Trigonal Ir2Cu4Al9 from first principles

This crystal was modelled from Ni2Cu4Al9 (P-3m1; itself made from Cu2Al3 by substitution) by replacing Ni by Ir.

The geometry is from r2SCAN (VASP, 500 eV cutoff) under symmetry constraints. Values from PBEsol (VASP) and the machine-learned potential SevenNet-0 follow a separate relaxation.

Computing times, on virtual CPUs of a shared Intel Xeon server
Method | k-points | One run
r2SCAN (VASP) | 9×9×2 | 3.3 min on 6 CPUs
PBEsol (VASP) | 9×9×2 | 2.7 min on 2 CPUs
MS-PBEl (VASP) | 9×9×2 | 10 min on 2 CPUs
SevenNet-0 | n/a | under 1 s on 1 CPU
One run is the wall time to compute the 15-atom cell from scratch, at fixed geometry with those k-points, plus any analysis of its bands, orbitals and charges, which differs between methods.

The density of states is a broadened average over interpolated bands, and can be 20% or more from the value at the Fermi level itself.

{"space_group": "P-3m1 (No. 164)", "abc_angstrom": [4.155, 4.155, 15.079], "angles": [90, 90, 120], "sites": [["Al", "2c", 0, 0, 0.3496], ["Al", "2d", 0.6667, 0.3333, 0.2131], ["Al", "2d", 0.3333, 0.6667, 0.1171], ["Al", "1a", 0, 0, 0], ["Al", "2d", 0.3333, 0.6667, 0.453], ["Ir", "2d", 0.6667, 0.3333, 0.3784], ["Cu", "2d", 0.6667, 0.3333, 0.0497], ["Cu", "2d", 0.3333, 0.6667, 0.2784]]}

Property | Method and value
Formation energy (eV/atom) | r2SCAN gives −0.518, PBEsol gives −0.454, SevenNet-0 gives −0.457
Volume per atom (Å³) | r2SCAN gives 15.03, PBEsol gives 15.00, SevenNet-0 gives 15.38
Bulk modulus (GPa) | SevenNet-0 gives 117
Density of states within 0.4 eV of E_F (states/eV per atom) | r2SCAN gives 0.18, PBEsol gives 0.21

It has no band gap in r2SCAN.

At 0 K, SevenNet-0 finds no imaginary vibration in a supercell of 60 atoms.